Relaxed structures: Au2Cu13

In Au2Cu13, one Au atom in 4 was replaced by Pd, Ag or Cd. All runs used one cell of 30 atoms, in which the atoms and the lattice relaxed.

Au2Cu13 (P-1), relaxed in PBEsol:
{"group": "P-1", "cell": {"a": 5.741, "b": 5.794, "c": 6.341, "alpha": 68.31, "beta": 68.68, "gamma": 83.93}, "sites": [["Au", "2i", 0.1414, 0.4661, 0.7887], ["Cu", "1a", 0, 0, 0], ["Cu", "2i", 0.0703, 0.7468, 0.3945], ["Cu", "2i", 0.2035, 0.1921, 0.2037], ["Cu", "2i", 0.27, 0.9405, 0.5991], ["Cu", "2i", 0.343, 0.6739, 0.9997], ["Cu", "2i", 0.3933, 0.3937, 0.3925], ["Cu", "2i", 0.474, 0.1273, 0.7973]]}

Au2Cu13 (P-1), relaxed in HSE06:
{"group": "P-1", "cell": {"a": 5.834, "b": 5.893, "c": 6.46, "alpha": 68.25, "beta": 68.73, "gamma": 83.97}, "sites": [["Au", "2i", 0.1406, 0.4652, 0.7898], ["Cu", "1a", 0, 0, 0], ["Cu", "2i", 0.0693, 0.745, 0.3957], ["Cu", "2i", 0.2038, 0.1931, 0.2032], ["Cu", "2i", 0.2697, 0.9393, 0.5987], ["Cu", "2i", 0.3418, 0.6731, 0.9992], ["Cu", "2i", 0.3943, 0.3937, 0.3944], ["Cu", "2i", 0.4736, 0.1277, 0.7976]]}

Au2Cu13 (P-1), relaxed in HSE12:
{"group": "P-1", "cell": {"a": 5.834, "b": 5.897, "c": 6.464, "alpha": 68.25, "beta": 68.79, "gamma": 83.92}, "sites": [["Au", "2i", 0.1406, 0.4649, 0.7901], ["Cu", "1a", 0, 0, 0], ["Cu", "2i", 0.0691, 0.7447, 0.396], ["Cu", "2i", 0.2039, 0.1932, 0.2031], ["Cu", "2i", 0.2696, 0.939, 0.5989], ["Cu", "2i", 0.3418, 0.6731, 0.9991], ["Cu", "2i", 0.3944, 0.3934, 0.3948], ["Cu", "2i", 0.4738, 0.1278, 0.7975]]}

Pd substituting for Au in Au2Cu13 (P-1), 1 in 4, relaxed in r2SCAN:
30
Lattice="-1.7198 3.6516 -5.5111 3.4575 -2.1136 -5.5084 -6.3627 -5.7938 -0.0021" pbc="T T T"
Cu -2.857 -2.701 -9.896
Cu -3.463 -4.874 -8.853
Cu -5.225 -3.065 -8.812
Cu -1.207 -1.125 -8.836
Cu -1.714 -3.308 -7.717
Cu -3.464 -1.488 -7.676
Cu 0.612 0.541 -7.673
Au -2.3 -5.66 -6.683
Pd -1.71 0.118 -6.665
Cu -4.077 -3.672 -6.64
Cu -5.739 -1.833 -6.629
Cu 0.018 -1.806 -6.627
Cu -6.307 -4.034 -5.526
Cu -0.522 -4.003 -5.505
Cu -2.305 -2.113 -5.513
Cu -4.081 -0.246 -5.513
Cu 1.664 -0.237 -5.517
Cu -4.658 -2.435 -4.395
Cu 1.116 -2.426 -4.391
Cu -0.559 -0.591 -4.403
Au -2.318 1.396 -4.361
Au -2.919 -4.367 -4.342
Cu -5.272 -4.819 -3.357
Cu -1.133 -2.759 -3.314
Cu -2.906 -0.939 -3.3
Cu -3.402 -3.11 -2.153
Cu 0.589 -1.211 -2.206
Cu -1.172 0.615 -2.177
Cu -1.751 -1.554 -1.124
Cu 0 -0.002 -0.006

Pd substituting for Au in Au2Cu13 (P-1), 1 in 4, relaxed in PBEsol:
30
Lattice="-1.7117 3.6346 -5.4866 3.4447 -2.103 -5.4845 -6.3334 -5.7628 0.0008" pbc="T T T"
Cu -2.842 -2.685 -9.851
Cu -3.445 -4.853 -8.808
Cu -5.197 -3.045 -8.772
Cu -1.196 -1.115 -8.795
Cu -1.705 -3.292 -7.68
Cu -3.446 -1.475 -7.643
Cu 0.61 0.536 -7.642
Au -2.288 -5.629 -6.647
Cu -4.056 -3.652 -6.607
Cu -5.712 -1.819 -6.599
Cu 0.02 -1.793 -6.598
Pd -1.702 0.121 -6.631
Cu -6.279 -4.012 -5.498
Cu -0.519 -3.983 -5.48
Cu -2.293 -2.101 -5.487
Cu -4.06 -0.241 -5.488
Cu 1.662 -0.233 -5.492
Cu -4.636 -2.425 -4.373
Cu 1.114 -2.415 -4.371
Cu -0.555 -0.584 -4.383
Au -2.902 -4.345 -4.326
Au -2.307 1.389 -4.345
Cu -5.243 -4.788 -3.336
Cu -1.127 -2.747 -3.297
Cu -2.892 -0.931 -3.286
Cu 0.587 -1.205 -2.195
Cu -1.165 0.617 -2.17
Cu -3.39 -3.097 -2.146
Cu -1.742 -1.547 -1.118
Cu 0 -0.001 -0.005

Pd substituting for Au in Au2Cu13 (P-1), 1 in 4, relaxed in HSE06:
30
Lattice="-1.74 3.6867 -5.5871 3.5013 -2.1431 -5.5914 -6.4427 -5.8598 -0.0074" pbc="T T T"
Cu -2.892 -2.739 -10.047
Cu -3.51 -4.954 -8.976
Cu -1.208 -1.142 -8.956
Cu -5.284 -3.102 -8.943
Cu -1.739 -3.363 -7.833
Cu -3.502 -1.502 -7.799
Cu 0.609 0.531 -7.795
Au -2.331 -5.733 -6.774
Pd -1.732 0.111 -6.754
Cu -4.127 -3.726 -6.734
Cu -5.811 -1.857 -6.725
Cu 0.018 -1.828 -6.723
Cu -6.398 -4.094 -5.611
Cu -0.539 -4.063 -5.592
Cu -2.333 -2.142 -5.595
Cu -4.119 -0.247 -5.592
Cu 1.698 -0.236 -5.595
Cu -4.714 -2.474 -4.46
Cu 1.13 -2.463 -4.462
Cu -0.566 -0.594 -4.472
Au -2.951 -4.421 -4.42
Au -2.346 1.409 -4.432
Cu -5.323 -4.866 -3.397
Cu -1.152 -2.804 -3.357
Cu -2.937 -0.943 -3.346
Cu -3.459 -3.156 -2.2
Cu 0.592 -1.235 -2.242
Cu -1.181 0.633 -2.218
Cu -1.773 -1.58 -1.139
Cu -0.001 -0.003 -0.006

Pd substituting for Au in Au2Cu13 (P-1), 1 in 4, relaxed in HSE12:
30
Lattice="-1.7363 3.6871 -5.5934 3.5028 -2.1446 -5.6015 -6.4427 -5.8642 -0.0056" pbc="T T T"
Cu -2.888 -2.743 -10.061
Cu -3.507 -4.96 -8.987
Cu -5.28 -3.105 -8.955
Cu -1.203 -1.144 -8.967
Cu -1.736 -3.368 -7.843
Cu -3.497 -1.505 -7.81
Cu 0.612 0.53 -7.808
Au -2.329 -5.739 -6.782
Pd -1.729 0.109 -6.762
Cu -4.124 -3.731 -6.741
Cu -5.807 -1.86 -6.733
Cu 0.021 -1.831 -6.734
Cu -6.396 -4.1 -5.616
Cu -0.538 -4.067 -5.601
Cu -2.33 -2.145 -5.602
Cu -4.115 -0.248 -5.599
Cu 1.701 -0.237 -5.604
Cu -4.712 -2.477 -4.464
Cu 1.131 -2.465 -4.469
Cu -0.564 -0.594 -4.479
Au -2.949 -4.424 -4.427
Au -2.343 1.409 -4.438
Cu -5.32 -4.87 -3.398
Cu -1.151 -2.807 -3.361
Cu -2.935 -0.943 -3.35
Cu -3.459 -3.159 -2.204
Cu 0.592 -1.237 -2.246
Cu -1.179 0.633 -2.221
Cu -1.772 -1.582 -1.139
Cu -0.001 -0.004 -0.007

Ag substituting for Au in Au2Cu13 (P-1), 1 in 4, relaxed in r2SCAN:
30
Lattice="-1.7128 3.6601 -5.5434 3.4538 -2.1104 -5.5387 -6.3595 -5.808 0.0045" pbc="T T T"
Cu -2.863 -2.709 -9.947
Cu -3.451 -4.878 -8.897
Cu -5.219 -3.071 -8.858
Cu -1.209 -1.135 -8.905
Cu -1.711 -3.311 -7.757
Cu -3.471 -1.504 -7.724
Cu 0.642 0.557 -7.715
Au -2.299 -5.667 -6.713
Cu -4.068 -3.676 -6.671
Cu -5.73 -1.836 -6.661
Cu 0.025 -1.815 -6.659
Ag -1.704 0.126 -6.707
Cu -6.284 -4.026 -5.539
Cu -0.527 -4.009 -5.535
Cu -2.312 -2.129 -5.542
Cu -4.094 -0.251 -5.54
Cu 1.66 -0.233 -5.544
Au -2.92 -4.383 -4.362
Cu -4.646 -2.436 -4.413
Cu 1.112 -2.429 -4.408
Cu -0.551 -0.587 -4.407
Au -2.313 1.402 -4.38
Cu -5.267 -4.816 -3.368
Cu -1.143 -2.754 -3.351
Cu -2.901 -0.936 -3.321
Cu -3.395 -3.117 -2.164
Cu 0.597 -1.191 -2.219
Cu -1.169 0.622 -2.186
Cu -1.758 -1.545 -1.129
Cu -0.001 -0.005 -0.005

Ag substituting for Au in Au2Cu13 (P-1), 1 in 4, relaxed in PBEsol:
30
Lattice="-1.7081 3.6409 -5.5134 3.4399 -2.1028 -5.5097 -6.3333 -5.778 0.0014" pbc="T T T"
Cu -2.853 -2.697 -9.897
Cu -1.203 -1.128 -8.855
Cu -3.44 -4.862 -8.849
Cu -5.198 -3.056 -8.815
Cu -1.707 -3.299 -7.716
Cu -3.457 -1.494 -7.687
Cu 0.634 0.548 -7.677
Au -2.291 -5.64 -6.675
Ag -1.699 0.125 -6.669
Cu -4.052 -3.661 -6.636
Cu -5.709 -1.825 -6.63
Cu 0.024 -1.805 -6.626
Cu -6.263 -4.009 -5.513
Cu -0.527 -3.993 -5.508
Cu -2.303 -2.119 -5.514
Cu -4.076 -0.248 -5.512
Cu 1.657 -0.231 -5.514
Cu -4.628 -2.428 -4.39
Cu 1.108 -2.421 -4.386
Cu -0.55 -0.583 -4.387
Au -2.306 1.393 -4.361
Au -2.906 -4.363 -4.345
Cu -5.242 -4.789 -3.349
Cu -1.139 -2.745 -3.332
Cu -2.89 -0.931 -3.305
Cu -3.386 -3.106 -2.159
Cu 0.593 -1.188 -2.206
Cu -1.163 0.623 -2.177
Cu -1.751 -1.54 -1.123
Cu -0.001 -0.004 -0.004

Ag substituting for Au in Au2Cu13 (P-1), 1 in 4, relaxed in HSE06:
30
Lattice="-1.7347 3.7005 -5.6168 3.4964 -2.1456 -5.6194 -6.4361 -5.8815 -0.0032" pbc="T T T"
Cu -2.899 -2.753 -10.095
Cu -3.496 -4.967 -9.019
Cu -5.278 -3.112 -8.987
Cu -1.212 -1.157 -9.023
Cu -1.737 -3.374 -7.871
Cu -3.511 -1.525 -7.846
Cu 0.641 0.549 -7.835
Au -2.329 -5.751 -6.803
Cu -4.117 -3.739 -6.763
Cu -5.802 -1.862 -6.756
Cu 0.026 -1.843 -6.754
Ag -1.728 0.119 -6.793
Cu -6.37 -4.09 -5.622
Cu -0.544 -4.077 -5.623
Cu -2.342 -2.166 -5.623
Cu -4.136 -0.253 -5.615
Cu 1.692 -0.234 -5.618
Cu -4.699 -2.479 -4.478
Cu 1.126 -2.472 -4.476
Cu -0.556 -0.591 -4.471
Au -2.95 -4.445 -4.439
Au -2.342 1.418 -4.448
Cu -5.314 -4.87 -3.406
Cu -1.163 -2.803 -3.399
Cu -2.932 -0.942 -3.367
Cu 0.602 -1.214 -2.254
Cu -3.451 -3.169 -2.214
Cu -1.177 0.642 -2.224
Cu -1.781 -1.571 -1.143
Cu -0.002 -0.005 -0.004

Ag substituting for Au in Au2Cu13 (P-1), 1 in 4, relaxed in HSE12:
30
Lattice="-1.7258 3.7044 -5.6232 3.4975 -2.146 -5.6304 -6.4342 -5.8927 0.0032" pbc="T T T"
Cu -2.889 -2.758 -10.106
Cu -3.488 -4.976 -9.027
Cu -5.267 -3.117 -8.996
Cu -1.202 -1.16 -9.032
Cu -1.73 -3.381 -7.878
Cu -3.501 -1.529 -7.855
Cu 0.648 0.551 -7.85
Au -2.324 -5.761 -6.807
Cu -4.109 -3.746 -6.769
Cu -5.791 -1.867 -6.76
Cu 0.032 -1.845 -6.764
Ag -1.72 0.117 -6.8
Cu -6.362 -4.099 -5.623
Cu -0.541 -4.082 -5.631
Cu -2.336 -2.17 -5.629
Cu -4.128 -0.256 -5.619
Cu 1.696 -0.233 -5.627
Cu -4.692 -2.485 -4.478
Cu 1.128 -2.474 -4.483
Cu -0.552 -0.591 -4.477
Au -2.336 1.42 -4.454
Au -2.946 -4.451 -4.444
Cu -5.308 -4.879 -3.403
Cu -1.161 -2.807 -3.402
Cu -2.927 -0.943 -3.37
Cu 0.603 -1.216 -2.256
Cu -3.449 -3.174 -2.216
Cu -1.174 0.643 -2.227
Cu -1.78 -1.575 -1.143
Cu -0.002 -0.005 -0.004

Cd substituting for Au in Au2Cu13 (P-1), 1 in 4, relaxed in r2SCAN:
30
Lattice="-1.7062 3.6738 -5.5572 3.4587 -2.1079 -5.5513 -6.3717 -5.8319 0.0144" pbc="T T T"
Cu -2.87 -2.718 -9.964
Cu -3.448 -4.886 -8.91
Cu -5.222 -3.079 -8.873
Cu -1.208 -1.145 -8.938
Cu -1.709 -3.32 -7.77
Cu -3.479 -1.52 -7.745
Cu 0.667 0.576 -7.731
Au -2.3 -5.682 -6.72
Cu -4.067 -3.685 -6.678
Cu -5.732 -1.842 -6.669
Cu 0.034 -1.822 -6.669
Cd -1.701 0.134 -6.72
Cu -2.32 -2.146 -5.55
Cu 1.664 -0.229 -5.553
Cu -6.274 -4.026 -5.534
Cu -0.531 -4.02 -5.547
Cu -4.111 -0.258 -5.547
Au -2.929 -4.4 -4.366
Cu -4.644 -2.442 -4.413
Cu 1.112 -2.435 -4.412
Cu -0.542 -0.587 -4.4
Au -2.311 1.411 -4.384
Cu -5.272 -4.828 -3.364
Cu -1.153 -2.757 -3.372
Cu -2.901 -0.936 -3.328
Cu -3.398 -3.126 -2.167
Cu 0.604 -1.178 -2.222
Cu -1.165 0.629 -2.187
Cu -1.77 -1.538 -1.13
Cu -0.003 -0.003 -0.002

Cd substituting for Au in Au2Cu13 (P-1), 1 in 4, relaxed in PBEsol:
30
Lattice="-1.7017 3.6538 -5.5304 3.4443 -2.0999 -5.5252 -6.3428 -5.7987 0.0116" pbc="T T T"
Cu -2.858 -2.704 -9.919
Cu -3.435 -4.868 -8.866
Cu -1.202 -1.137 -8.893
Cu -5.199 -3.061 -8.834
Cu -1.704 -3.307 -7.734
Cu -3.464 -1.508 -7.712
Cu 0.659 0.567 -7.697
Au -2.291 -5.652 -6.685
Cd -1.695 0.133 -6.686
Cu -4.049 -3.667 -6.647
Cu -5.709 -1.829 -6.641
Cu 0.033 -1.811 -6.641
Cu -6.251 -4.007 -5.51
Cu -0.53 -4.001 -5.522
Cu -2.31 -2.134 -5.525
Cu -4.092 -0.254 -5.522
Cu 1.66 -0.227 -5.526
Au -2.913 -4.378 -4.351
Cu -4.624 -2.432 -4.393
Cu 1.109 -2.425 -4.393
Cu -0.541 -0.581 -4.382
Au -2.303 1.402 -4.367
Cu -1.148 -2.747 -3.354
Cu -5.245 -4.797 -3.347
Cu -2.889 -0.93 -3.314
Cu -3.389 -3.114 -2.162
Cu 0.6 -1.174 -2.211
Cu -1.16 0.63 -2.179
Cu -1.761 -1.533 -1.125
Cu -0.002 -0.003 -0.001

Cd substituting for Au in Au2Cu13 (P-1), 1 in 4, relaxed in HSE06:
30
Lattice="-1.721 3.7164 -5.6485 3.5085 -2.1333 -5.6492 -6.4384 -5.8888 0.0252" pbc="T T T"
Cu -2.886 -2.738 -10.131
Cu -1.194 -1.148 -9.074
Cu -3.472 -4.946 -9.042
Cu -5.261 -3.097 -9.013
Cu -1.719 -3.365 -7.897
Cu -3.504 -1.525 -7.881
Cu 0.675 0.576 -7.877
Au -2.315 -5.743 -6.816
Cu -4.101 -3.728 -6.777
Cu -5.787 -1.848 -6.771
Cu 0.046 -1.836 -6.782
Cd -1.714 0.138 -6.819
Cu -6.342 -4.067 -5.615
Cu -0.536 -4.07 -5.641
Cu -2.337 -2.169 -5.639
Cu -4.142 -0.247 -5.629
Cu 1.703 -0.224 -5.646
Cu -4.683 -2.469 -4.481
Cu 1.135 -2.468 -4.49
Cu -0.538 -0.582 -4.475
Au -2.33 1.432 -4.464
Au -2.946 -4.444 -4.446
Cu -5.304 -4.863 -3.396
Cu -1.165 -2.793 -3.42
Cu -2.922 -0.932 -3.379
Cu 0.612 -1.197 -2.262
Cu -3.448 -3.166 -2.214
Cu -1.17 0.648 -2.233
Cu -1.791 -1.558 -1.14
Cu -0.004 -0.003 -0.002

Cd substituting for Au in Au2Cu13 (P-1), 1 in 4, relaxed in HSE12:
30
Lattice="-1.7172 3.7188 -5.6569 3.5086 -2.1358 -5.6607 -6.4322 -5.8924 0.0278" pbc="T T T"
Cu -2.878 -2.74 -10.148
Cu -3.465 -4.951 -9.055
Cu -1.187 -1.149 -9.086
Cu -5.251 -3.098 -9.027
Cu -1.714 -3.369 -7.909
Cu -3.496 -1.526 -7.894
Cu 0.677 0.575 -7.894
Au -2.309 -5.749 -6.825
Cu -4.093 -3.731 -6.787
Cu -5.778 -1.85 -6.781
Cu 0.05 -1.838 -6.795
Cd -1.709 0.137 -6.827
Cu -0.533 -4.074 -5.651
Cu 1.705 -0.224 -5.657
Cu -6.333 -4.071 -5.622
Cu -2.332 -2.171 -5.648
Cu -4.135 -0.247 -5.635
Au -2.94 -4.447 -4.454
Cu -4.676 -2.471 -4.486
Cu 1.136 -2.471 -4.498
Cu -0.536 -0.582 -4.483
Au -2.326 1.434 -4.473
Cu -5.296 -4.866 -3.396
Cu -1.162 -2.796 -3.424
Cu -2.917 -0.931 -3.384
Cu 0.612 -1.199 -2.265
Cu -3.444 -3.169 -2.219
Cu -1.168 0.65 -2.238
Cu -1.788 -1.56 -1.141
Cu -0.004 -0.003 -0.002
